Orthorhombic AlCoMoNi from first principles

This crystal was modelled from TiCo2Ni (P4/mmm) by replacing Ti by Al, then replacing 50% of the Co by Rh in an ordered pattern, then replacing Rh by Mo.

How was it computed?
We optimised the atoms and lattice with plane-wave PBEsol in our DFT code, keeping the symmetry. We then ran LDA (VASP) on the result. For comparison we relaxed it with the machine-learned potential SevenNet-0.

Computing times, on virtual CPUs of a shared AMD EPYC server
Method | k-points | One run
PBEsol (our DFT code) | 11×11×11 | 51 s on 1 CPU
LDA (VASP) | 11×11×11 | not given
SevenNet-0 | n/a | under 1 s on 1 CPU
PBEsol+DMFT (w2dynamics) | 14×14×12 | not given
One run is the wall time to compute the 4-atom cell from scratch, at fixed geometry with those k-points, plus any analysis of its bands, orbitals and charges, which differs between methods. DMFT's k-points and times are for primitive cells, which can have fewer atoms, and one run covers its bands and all the iterations of its loop.

The density of states is a broadened average over interpolated bands, and can be 20% or more from the value at the Fermi level itself. The spins were started parallel, and another order may lie lower.

Where are the atoms?
data_AlCoMoNi
_symmetry_space_group_name_H-M 'Pmmm'
_symmetry_Int_Tables_number 47
_cell_length_a 3.543
_cell_length_b 3.603
_cell_length_c 3.886
_cell_angle_alpha 90
_cell_angle_beta 90
_cell_angle_gamma 90
loop_
_atom_site_label
_atom_site_fract_x
_atom_site_fract_y
_atom_site_fract_z
Al1 0 0 0
Co1 0.5 0 0.5
Mo1 0 0.5 0.5
Ni1 0.5 0.5 0

What does the calculation predict?
Property | Method and value
Formation energy (eV/atom) | PBEsol gives −0.097, SevenNet-0 gives −0.252
Spin moment per atom (μB) | PBEsol gives 0.32, LDA gives 0.18
Volume per atom (Å³) | PBEsol gives 12.40, SevenNet-0 gives 12.78
Bulk modulus (GPa) | PBEsol gives 202, SevenNet-0 gives 194
Density of states at E_F (states/eV per atom) | PBEsol gives 1.20, LDA gives 1.38

It has no band gap in PBEsol, and the states at the Fermi level are mainly Mo d, Co d and Ni d. r2SCAN in our DFT code has no result, as it relaxes the crystal to another structure. MS-PBEl in the program VASP has no result, as it relaxes the crystal to another structure. Dynamical mean-field theory (PBEsol+DMFT in w2dynamics; U = 7.3 eV and J = 0.88 eV on Co d; U = 3.2 eV and J = 0.53 eV on Mo d; U = 8.5 eV and J = 0.93 eV on Ni d) describes the paramagnet at 600 K. Such results depend on U and J. The paramagnet is a Fermi liquid. It has a mass enhancement of 1.6 and no large unscreened d moment.

What is known of its stability?
At 0 K, PBEsol finds no imaginary vibration at the zone centre, though SevenNet-0 finds it unstable, with imaginary vibration in a supercell of 64 atoms (down to 39i cm⁻¹).